W4AuGeC2 (P-6m2)

This crystal was built from Cr4AuGeC2 (P-6m2) by replacing Cr by W.

We optimised the atoms and lattice with plane-wave PBEsol in our DFT code, keeping the symmetry. For comparison we relaxed it with the hybrid HSE06 (our DFT code), the machine-learned potential SevenNet-0 and r2SCAN (our DFT code).

Computing times, on virtual CPUs of a shared AMD EPYC server
Method | k-points | One run
PBEsol (our DFT code) | 16×16×3 | 54 s on 1 CPU
r2SCAN (our DFT code) | 16×16×3 | 52 s on 1 CPU
rMS-RPBEl (VASP) | 16×16×3 | not given
HSE06 (our DFT code) | 13×13×3 | 2.1 min on 8 CPUs
HISS (our DFT code) | 13×13×3 | 2.1 min on 8 CPUs
SevenNet-0 | n/a | under 1 s on 1 CPU
One run is the wall time to compute the 8-atom cell from scratch, at fixed geometry with those k-points, plus any analysis of its bands, orbitals and charges, which differs between methods.

The formation energy's elemental references include diamond-cubic C. HSE06 tends to make a metal's bands too wide and its moments too large, so a GGA is often nearer to measurement. The density of states is a broadened average over interpolated bands, and can be 20% or more from the value at the Fermi level itself.

Property | PBEsol | HSE06 | SevenNet-0 | r2SCAN
Formation energy (eV/atom) | 0.109 | 0.214 | 0.021 | 0.192
Volume per atom (Å³) | 13.43 | 13.50 | 13.45 | 13.64
Bulk modulus (GPa) | 258 | 262 | 211 | 253
Density of states at E_F (states/eV per atom) | 0.55 | 0.41 | n/a | 0.50
Shear modulus (GPa) | 88 | 93 | 57 | 86
Debye temperature from elasticity (K) | 332 | 340 | 267 | 328
Highest phonon at Γ (cm⁻¹) | 659 | 659 | 581 | 637

It has no band gap in PBEsol, and the states at the Fermi level are mainly W d. It has none in HSE06 or HISS either.

At 0 K, PBEsol finds no imaginary vibration at the zone centre, though SevenNet-0 finds a vibration that is very soft or unstable. In PBEsol it is unstable against its elements.

data_W4AuGeC2
_symmetry_space_group_name_H-M 'P-6m2'
_symmetry_Int_Tables_number 187
_cell_length_a 3.11
_cell_length_b 3.11
_cell_length_c 12.828
_cell_angle_alpha 90
_cell_angle_beta 90
_cell_angle_gamma 120
loop_
_atom_site_label
_atom_site_fract_x
_atom_site_fract_y
_atom_site_fract_z
C1 0.3333 0.6667 0.2579
W1 0.6667 0.3333 0.3482
W2 0 0 0.1744
Ge1 0 0 0.5
Au1 0.6667 0.3333 0